Tetragonal Ni4Cu3Al from first principles

The starting structure is a calculated one from the Alexandria database (agm006069447).

Method
The geometry is from r2SCAN (our DFT code, 500 eV cutoff) under symmetry constraints. Single-point runs followed with the hybrid HSE06 (our DFT code). Values from PBEsol (our DFT code) and the machine-learned potential SevenNet-0 follow a separate relaxation.

Computing times, on virtual CPUs of a shared AMD EPYC server
Method | k-points | One run
r2SCAN (our DFT code) | 11×11×11 | 74 s on 1 CPU
r2SCAN (VASP) | 11×11×11 | not given
PBEsol (our DFT code) | 11×11×11 | 50 s on 1 CPU
r2SCAN (our DFT code, second run) | 11×11×11 | 58 s on 1 CPU
HSE06 (our DFT code) | 10×10×10 | 49 s on 16 CPUs
HSE12s (our DFT code) | 10×10×10 | 92 s on 16 CPUs
SevenNet-0 | n/a | under 1 s on 1 CPU
One run is the wall time to compute the 8-atom cell from scratch, at fixed geometry with those k-points, plus any analysis of its bands, orbitals and charges, which differs between methods.

The properties listed below are for a state with no moment on Ni. HSE06 tends to make a metal's bands too wide and its moments too large, so a GGA is often nearer to measurement. The density of states is a broadened average over interpolated bands, and can be 20% or more from the value at the Fermi level itself.

Properties
Formation energy (eV/atom): r2SCAN gives −0.153, PBEsol gives −0.184, SevenNet-0 gives −0.195
Volume per atom (Å³): r2SCAN gives 11.05, PBEsol gives 10.97, SevenNet-0 gives 11.40
Bulk modulus (GPa): PBEsol gives 194, SevenNet-0 gives 180
Density of states at E_F (states/eV per atom): r2SCAN gives 0.57, HSE06 gives 0.35, PBEsol gives 0.60
Shear modulus (GPa): PBEsol gives 74, SevenNet-0 gives 56
Debye temperature from elasticity (K): PBEsol gives 441, SevenNet-0 gives 388
Highest phonon at Γ (cm⁻¹): PBEsol gives 333, SevenNet-0 gives 318

It has no band gap in r2SCAN, and the states at the Fermi level are mainly Ni d. It has none in HSE06 or HSE12s either. The force field EAM disagrees on the bulk modulus, giving 110 GPa.

Stability
At 0 K, PBEsol finds no imaginary vibration at the zone centre.

Structure
The crystal is tetragonal (I4/mmm). Its primitive cell in POSCAR format:
Ni4Cu3Al
1.0
0 3.6358 0
3.6358 0 0
1.8179 1.8179 -6.6869
Al Ni Cu
1 4 3
Direct
0.5 0.5 0
0.6248 0.1248 0.7503
0.3752 0.8752 0.2497
0.1248 0.6248 0.7503
0.8752 0.3752 0.2497
0 0 0
0.2497 0.2497 0.5006
0.7503 0.7503 0.4994